Relaxed structures: AgCu3In2

Biaxial strain was applied to AgCu3In2 in the (001) plane. Positive strain is tensile. Indices refer to the conventional cell of the ordered crystal (Amm2). On the tetragonal axes of the simpler crystal in which Cu and Ag aren't told apart, (001) is of the type {001}. The atoms and the rest of the lattice relaxed, so that the only stress is the imposed one.

AgCu3In2 (Amm2), -1.2% biaxial strain in the (001) plane, relaxed in PBEsol (VASP):
{"group": "Amm2", "cell": {"a": 4.526, "b": 4.549, "c": 9.005}, "sites": [["Ag", "2b", 0.5, 0, 0.5127], ["Cu", "2a", 0, 0, 0.0173], ["Cu", "2a", 0, 0, 0.6565], ["Cu", "2b", 0.5, 0, 0.1554], ["In", "2a", 0, 0, 0.326], ["In", "2b", 0.5, 0, 0.8321]]}

AgCu3In2 (Amm2), +1.2% biaxial strain in the (001) plane, relaxed in PBEsol (VASP):
{"group": "Amm2", "cell": {"a": 4.636, "b": 4.66, "c": 8.753}, "sites": [["Ag", "2b", 0.5, 0, 0.5126], ["Cu", "2a", 0, 0, 0.0159], ["Cu", "2a", 0, 0, 0.6561], ["Cu", "2b", 0.5, 0, 0.1551], ["In", "2a", 0, 0, 0.3266], ["In", "2b", 0.5, 0, 0.8337]]}

AgCu3In2 (Amm2), +2.4% biaxial strain in the (001) plane, relaxed in PBEsol (VASP):
{"group": "Amm2", "cell": {"a": 4.691, "b": 4.715, "c": 8.624}, "sites": [["Ag", "2b", 0.5, 0, 0.5119], ["Cu", "2a", 0, 0, 0.014], ["Cu", "2a", 0, 0, 0.6568], ["Cu", "2b", 0.5, 0, 0.1558], ["In", "2a", 0, 0, 0.3268], ["In", "2b", 0.5, 0, 0.8346]]}

AgCu3In2 (Amm2), +2.4% biaxial strain in the (001) plane, other dimensions held, relaxed in PBEsol (VASP):
{"group": "Amm2", "cell": {"a": 4.691, "b": 4.715, "c": 8.863}, "sites": [["Ag", "2b", 0.5, 0, 0.5135], ["Cu", "2a", 0, 0, 0.0181], ["Cu", "2a", 0, 0, 0.6542], ["Cu", "2b", 0.5, 0, 0.1536], ["In", "2a", 0, 0, 0.3266], ["In", "2b", 0.5, 0, 0.8339]]}
